Relaxed structures: IrRh2Zn

Films of IrRh2Zn with (100) faces were cut to different thicknesses. Each has the bulk's composition, and bare surfaces. Indices refer to the conventional cell of the ordered crystal (I4/mmm). On the tetragonal axes of the simpler crystal in which Zn and Ir aren't told apart, (100) is of the type {110}. The in-plane lattice was held at the bulk's, and all atoms relaxed.

The (100) surface of IrRh2Zn (I4/mmm), 3.8 Å film, relaxed in r2SCAN (VASP):
8
Lattice="7.5591 0 0 0 3.8164 0 0 0 14.897" pbc="T T F"
Zn 0 1.908 6.138
Rh 2.171 0 6.602
Rh 5.388 0 6.602
Ir 3.78 1.908 6.959
Ir 0 0 7.938
Rh 1.609 1.908 8.295
Rh 5.95 1.908 8.295
Zn 3.78 0 8.759

The (100) surface of IrRh2Zn (I4/mmm), 5.7 Å film, relaxed in r2SCAN (VASP):
12
Lattice="7.5591 0 0 0 3.8164 0 0 0 16.7939" pbc="T T F"
Rh 1.964 0 6.531
Rh 5.595 0 6.531
Zn 0 1.908 6.472
Ir 3.78 1.908 6.625
Ir 0 0 8.397
Zn 3.78 0 8.397
Rh 1.856 1.908 8.397
Rh 5.703 1.908 8.397
Ir 3.78 1.908 10.169
Rh 1.964 0 10.263
Rh 5.595 0 10.263
Zn 0 1.908 10.322

The (100) surface of IrRh2Zn (I4/mmm), 7.6 Å film, relaxed in r2SCAN (VASP):
16
Lattice="7.5591 0 0 0 3.8164 0 0 0 18.6909" pbc="T T F"
Rh 2.026 0 6.529
Rh 5.534 0 6.529
Zn 0 1.908 6.458
Ir 3.78 1.908 6.647
Ir 0 0 8.298
Rh 1.889 1.908 8.366
Rh 5.67 1.908 8.366
Zn 3.78 0 8.506
Zn 0 1.908 10.185
Rh 1.891 0 10.325
Rh 5.668 0 10.325
Ir 3.78 1.908 10.392
Ir 0 0 12.044
Zn 3.78 0 12.233
Rh 1.754 1.908 12.162
Rh 5.805 1.908 12.162
